Tetragonal Rb2KNbO8 from first principles

This crystal was modelled from K3TaO8 (I-42m) by replacing 66.7% of the K by Rb in an ordered pattern, then replacing Ta by Nb.

We optimised the atoms and lattice with plane-wave PBEsol in VASP, keeping the symmetry. We then ran G0W0@PBE (VASP) on the result. For comparison we relaxed it with the machine-learned potential MACE-MPA-0 and r2SCAN (VASP).

Computing times, on virtual CPUs of a shared Intel Xeon server
Method | k-points | One run
PBEsol (VASP) | 5×5×5 | not given
r2SCAN (VASP) | 5×5×5 | not given
HSE06@PBE (GPAW) | 3×3×3 | 2.4 min on 4 CPUs
G0W0@PBE (VASP) | 2×2×2 | not given
MACE-MPA-0 | n/a | under 1 s on 1 CPU
One run is the wall time to compute the 12-atom cell from scratch, at fixed geometry with those k-points, plus any analysis of its bands, orbitals and charges, which differs between methods.

The G0W0@PBE gap is rough, as its k-mesh is coarse.

Band gap (eV): PBEsol gives 2.84, G0W0@PBE gives 5.64, r2SCAN gives 3.35
Formation energy (eV/atom): PBEsol gives −1.492, r2SCAN gives −1.570
Volume per atom (Å³): PBEsol gives 15.93, MACE-MPA-0 gives 17.33, r2SCAN gives 16.05
Bulk modulus (GPa): PBEsol gives 32, MACE-MPA-0 gives 37
Harmonic-mean electron mass (m_e): PBEsol gives 2.274, r2SCAN gives 2.640
Shear modulus (GPa): PBEsol gives 13, MACE-MPA-0 gives 16
Debye temperature from elasticity (K): PBEsol gives 251, MACE-MPA-0 gives 275

In PBEsol the gap is indirect; the valence edge is mainly O p; the conduction edge is mainly Nb d.

At 0 K, PBEsol finds no imaginary vibration at the zone centre.

data_Rb2KNbO8
_symmetry_space_group_name_H-M 'I-42m'
_symmetry_Int_Tables_number 121
_cell_length_a 7.011
_cell_length_b 7.011
_cell_length_c 7.777
_cell_angle_alpha 90
_cell_angle_beta 90
_cell_angle_gamma 90
loop_
_atom_site_label
_atom_site_fract_x
_atom_site_fract_y
_atom_site_fract_z
O1 0.3651 0.3651 0.3088
O2 0.2071 0.7929 0.0235
Rb1 0 0.5 0.25
K1 0 0 0.5
Nb1 0 0 0

K has 8 O at 2.75 to 2.91 Å; Nb has 8 O at 2.00 to 2.06 Å.